Relaxed structures: Mg2Zn2S3Se

In Mg2Zn2S3Se, one S atom in 12 (site 1 of 3) was replaced by P or Te. All runs used one cell of 32 atoms, in which the atoms and the lattice relaxed.

Mg2Zn2S3Se (Pm), relaxed in HSE06 (our DFT code):
{"group": "Pm", "cell": {"a": 6.467, "b": 3.977, "c": 6.889, "beta": 90.11}, "sites": [["Mg", "1a", 0.4974, 0, 0.6642], ["Mg", "1b", 0.9948, 0.5, 0.8262], ["S", "1a", 0.1181, 0, 0.6599], ["S", "1a", 0.6302, 0, 0.3274], ["S", "1b", 0.617, 0.5, 0.839], ["Se", "1b", 0.132, 0.5, 0.1749], ["Zn", "1a", 0.9952, 0, 0.3398], ["Zn", "1b", 0.5153, 0.5, 0.1686]]}

Mg2Zn2S3Se (Pm), relaxed in r2SCAN+rVV10 (our DFT code):
{"group": "Pm", "cell": {"a": 6.431, "b": 3.945, "c": 6.845, "beta": 90.13}, "sites": [["Mg", "1a", 0.4974, 0, 0.6637], ["Mg", "1b", 0.9947, 0.5, 0.8268], ["S", "1a", 0.1177, 0, 0.6582], ["S", "1a", 0.631, 0, 0.3262], ["S", "1b", 0.6165, 0.5, 0.8408], ["Se", "1b", 0.1329, 0.5, 0.1758], ["Zn", "1a", 0.9947, 0, 0.3391], ["Zn", "1b", 0.5151, 0.5, 0.1693]]}

Mg2Zn2S3Se (Pm), relaxed in SCAN+rVV10 (VASP):
{"group": "Pm", "cell": {"a": 6.415, "b": 3.935, "c": 6.828, "beta": 90.06}, "sites": [["Mg", "1a", 0.4972, 0, 0.6639], ["Mg", "1b", 0.9944, 0.5, 0.8264], ["S", "1a", 0.1177, 0, 0.6582], ["S", "1a", 0.6309, 0, 0.3264], ["S", "1b", 0.6166, 0.5, 0.8406], ["Se", "1b", 0.1329, 0.5, 0.1752], ["Zn", "1a", 0.9948, 0, 0.3394], ["Zn", "1b", 0.5154, 0.5, 0.1698]]}

P substituting for S (site 1 of 3) in Mg2Zn2S3Se (Pm), 1 in 12, spin-polarized, relaxed in HSE06 (our DFT code):
32
Lattice="-6.5115 0 6.9442 6.4082 0 6.8478 6.4598 8.0007 -0.0482" pbc="T T T"
S 3.974 5.981 1.079
S 0.786 0 2.256
Mg 3.19 4.003 2.318
Zn -0.047 0 4.411
Zn -0.091 3.993 4.55
Zn 6.369 4.008 4.502
S 4.039 0 4.617
S 4.013 3.985 4.638
P -2.404 0 4.807
Se 7.242 6.027 5.615
Zn 9.734 6.009 5.639
Se 0.782 1.974 5.663
Zn 3.274 1.991 5.687
Se 0.789 5.977 5.686
Zn 3.275 5.995 5.733
Zn -3.185 2.006 5.781
S 3.922 2.02 7.975
Mg 6.369 2.022 8.029
S 3.936 5.977 8.02
Mg 6.379 6.009 8.045
S -2.523 2.023 8.068
Mg -0.081 1.991 8.093
Mg -0.091 5.978 8.078
Mg 3.189 0 9.09
Mg -3.275 0 9.219
S 0.684 3.995 9.243
Mg 3.138 3.998 9.214
S 7.144 4.006 9.195
S 0.737 0 9.261
Zn -0.103 0 11.47
S 3.961 4.016 11.534
Se 0.738 2.024 12.582

P substituting for S (site 1 of 3) in Mg2Zn2S3Se (Pm), 1 in 12, spin-polarized, relaxed in PBEsol (our DFT code):
32
Lattice="-6.4551 0 6.9098 6.3463 0 6.8078 6.4007 7.9242 -0.051" pbc="T T T"
S 3.915 5.933 1.048
S 0.78 0 2.267
Mg 3.159 3.979 2.317
Zn -0.076 0 4.385
Zn -0.095 3.964 4.524
Zn 6.306 3.96 4.473
S 4.009 0 4.611
S 3.982 3.953 4.637
P -2.375 0 4.765
Se 0.781 1.959 5.607
Se 0.802 5.925 5.641
Se 7.182 5.965 5.556
Zn 9.649 5.953 5.601
Zn -3.131 1.959 5.745
Zn 3.248 1.971 5.652
Zn 3.27 5.965 5.694
S 3.861 1.991 7.907
S -2.522 2.016 8.012
Mg -0.088 1.97 8.031
Mg 6.301 1.999 7.975
Mg -0.1 5.925 8.026
S 3.879 5.908 7.961
Mg 6.313 5.954 7.98
Mg 3.162 0 9.111
Mg -3.233 0 9.177
S 0.701 0 9.225
Mg 3.105 3.946 9.176
S 0.659 3.954 9.21
S 7.059 3.97 9.159
Zn -0.111 0 11.404
S 3.928 3.971 11.496
Se 0.747 1.999 12.499

P substituting for S (site 1 of 3) in Mg2Zn2S3Se (Pm), 1 in 12, spin-polarized, relaxed in r2SCAN (our DFT code):
32
Lattice="-6.4923 0 6.9225 6.3862 0 6.8235 6.4393 7.9643 -0.0495" pbc="T T T"
S 3.954 5.957 1.065
S 0.783 0 2.261
Mg 3.178 3.988 2.313
Zn -0.062 0 4.397
Zn -0.094 3.978 4.536
Zn 6.345 3.986 4.487
S 4.03 0 4.611
S 4.004 3.969 4.633
P -2.39 0 4.786
Se 0.783 1.967 5.634
Se 7.223 5.998 5.584
Zn 9.703 5.982 5.616
Zn 3.264 1.982 5.666
Se 0.795 5.951 5.66
Zn 3.272 5.985 5.704
Zn -3.167 1.979 5.754
S 3.901 2.007 7.938
S -2.523 2.017 8.032
Mg 6.345 2.012 7.997
S 3.916 5.947 7.983
Mg -0.094 5.952 8.047
Mg 6.355 5.983 8.01
Mg -0.084 1.982 8.06
Mg 3.179 0 9.088
Mg -3.263 0 9.192
S 0.725 0 9.239
S 0.675 3.976 9.221
Mg 3.125 3.976 9.186
S 7.114 3.988 9.172
Zn -0.108 0 11.433
S 3.95 3.995 11.506
Se 0.742 2.013 12.533

P substituting for S (site 1 of 3) in Mg2Zn2S3Se (Pm), 1 in 12, spin-polarized, relaxed in r2SCAN+rVV10 (our DFT code):
32
Lattice="-6.4763 0 6.8974 6.3664 0 6.7949 6.4214 7.9377 -0.0512" pbc="T T T"
S 3.943 5.938 1.061
S 0.786 0 2.251
Mg 3.168 3.974 2.303
Zn -0.069 0 4.376
Zn -0.096 3.963 4.52
Zn 6.325 3.975 4.469
S 4.018 0 4.594
S 3.992 3.955 4.615
P -2.382 0 4.774
Se 0.782 1.958 5.61
Zn 3.252 1.975 5.642
Se 0.791 5.93 5.638
Se 7.204 5.98 5.559
Zn 9.673 5.963 5.591
Zn -3.163 1.977 5.727
Zn 3.258 5.961 5.676
S 3.888 2 7.907
S 3.904 5.927 7.947
S -2.517 2.011 7.998
Mg -0.085 1.975 8.025
Mg 6.325 2.005 7.965
Mg -0.097 5.933 8.016
Mg 6.336 5.963 7.974
Mg 3.161 0 9.053
Mg 3.113 3.964 9.149
S 7.092 3.975 9.135
Mg -3.252 0 9.157
S 0.718 0 9.205
S 0.671 3.963 9.186
Zn -0.113 0 11.392
S 3.937 3.983 11.461
Se 0.736 2.008 12.484

Te substituting for S (site 1 of 3) in Mg2Zn2S3Se (Pm), 1 in 12, relaxed in HSE06 (our DFT code):
32
Lattice="-6.5293 0 6.9287 6.5323 0 6.9316 6.5308 8.019 0.0014" pbc="T T T"
S 4.038 5.996 1.083
S 0.861 0 2.317
Mg 3.223 4.051 2.359
Te -2.417 0 4.646
Zn 0.194 0 4.558
Zn -0.037 3.99 4.579
Zn 6.494 4.029 4.581
S 4.145 0 4.655
S 4.124 3.987 4.665
Se 0.927 2.027 5.731
Zn 3.413 2.004 5.737
Se 0.81 5.988 5.74
Se 7.457 5.992 5.732
Zn 9.943 6.015 5.738
Zn -3.25 2.17 5.864
Zn 3.281 5.849 5.866
S 4.039 2.023 8.014
Mg -0.063 2.033 8.114
S -2.51 2.066 8.1
S 4.02 5.953 8.101
Mg 6.468 5.986 8.115
Mg 6.493 1.997 8.168
Mg -0.038 6.022 8.166
Mg 3.123 0 9.013
Mg -3.218 0 9.235
S 0.684 0 9.245
S 0.761 4.006 9.298
Mg 3.225 3.968 9.29
S 7.292 4.013 9.299
Zn -0.001 0 11.507
S 4.126 4.032 11.595
Se 0.812 2.031 12.67

Te substituting for S (site 1 of 3) in Mg2Zn2S3Se (Pm), 1 in 12, relaxed in PBEsol (our DFT code):
32
Lattice="-6.4835 0 6.8814 6.4877 0 6.8854 6.4856 7.9524 0.002" pbc="T T T"
S 4.003 5.945 1.057
S 0.86 0 2.319
Mg 3.199 4.022 2.355
Zn 0.191 0 4.528
Te -2.394 0 4.619
S 4.129 0 4.645
Zn -0.04 3.955 4.555
Zn 6.446 3.998 4.557
S 4.107 3.954 4.652
Se 0.935 2.01 5.676
Zn 3.395 1.986 5.692
Se 0.814 5.937 5.689
Se 7.42 5.943 5.678
Zn 9.881 5.966 5.694
Zn -3.228 2.153 5.818
Zn 3.258 5.799 5.82
S 4.005 2.008 7.941
Mg -0.067 2.019 8.047
S -2.505 2.054 8.027
S 3.98 5.898 8.029
Mg 6.419 5.933 8.049
Mg 6.45 1.979 8.112
Mg -0.036 5.973 8.11
Mg 3.088 0 8.947
Mg -3.18 0 9.18
S 0.659 0 9.202
Mg 3.201 3.93 9.239
S 0.747 3.971 9.254
S 7.233 3.982 9.256
Zn -0.001 0 11.439
S 4.109 3.998 11.536
Se 0.816 2.015 12.572

Te substituting for S (site 1 of 3) in Mg2Zn2S3Se (Pm), 1 in 12, relaxed in r2SCAN (our DFT code):
32
Lattice="-6.5147 0 6.9057 6.5188 0 6.9096 6.5167 7.9876 0.0019" pbc="T T T"
S 4.028 5.972 1.07
S 0.859 0 2.319
Mg 3.215 4.036 2.356
Zn 0.192 0 4.546
Te -2.407 0 4.634
S 4.142 0 4.649
Zn -0.039 3.974 4.568
Zn 6.478 4.014 4.57
S 4.122 3.971 4.659
Se 0.932 2.02 5.705
Zn 3.406 1.996 5.715
Se 0.813 5.964 5.715
Se 7.449 5.968 5.707
Zn 9.923 5.992 5.717
Zn -3.244 2.162 5.842
Zn 3.272 5.826 5.844
S 4.03 2.015 7.978
Mg -0.064 2.027 8.083
Mg 6.48 1.989 8.139
S -2.508 2.06 8.065
S 4.009 5.928 8.067
Mg -0.037 5.998 8.137
Mg 6.453 5.961 8.085
Mg 3.113 0 8.982
Mg -3.208 0 9.208
S 0.677 0 9.225
S 0.757 3.99 9.277
Mg 3.217 3.951 9.264
S 7.274 3.998 9.279
Zn -0.003 0 11.474
S 4.124 4.017 11.566
Se 0.815 2.023 12.623

Te substituting for S (site 1 of 3) in Mg2Zn2S3Se (Pm), 1 in 12, relaxed in r2SCAN+rVV10 (our DFT code):
32
Lattice="-6.4939 0 6.8818 6.4977 0 6.8853 6.4958 7.9574 0.0018" pbc="T T T"
S 4.016 5.949 1.064
S 0.86 0 2.312
Mg 3.204 4.024 2.349
Zn 0.192 0 4.531
Te -2.4 0 4.617
S 4.13 0 4.633
Zn -0.041 3.957 4.554
S 4.109 3.957 4.642
Zn 6.455 4 4.556
Se 0.931 2.012 5.686
Zn 3.396 1.988 5.693
Se 0.81 5.942 5.696
Se 7.427 5.945 5.687
Zn 9.892 5.97 5.695
Zn -3.237 2.155 5.821
Zn 3.259 5.803 5.823
S 4.017 2.008 7.948
S -2.501 2.054 8.036
S 3.995 5.903 8.038
Mg -0.065 2.02 8.052
Mg 6.459 1.981 8.112
Mg 6.431 5.938 8.054
Mg -0.036 5.976 8.11
Mg 3.099 0 8.948
Mg -3.194 0 9.175
S 0.672 0 9.193
Mg 3.206 3.934 9.233
S 0.755 3.974 9.247
S 7.251 3.983 9.248
Zn -0.003 0 11.436
S 4.111 4 11.526
Se 0.812 2.016 12.579
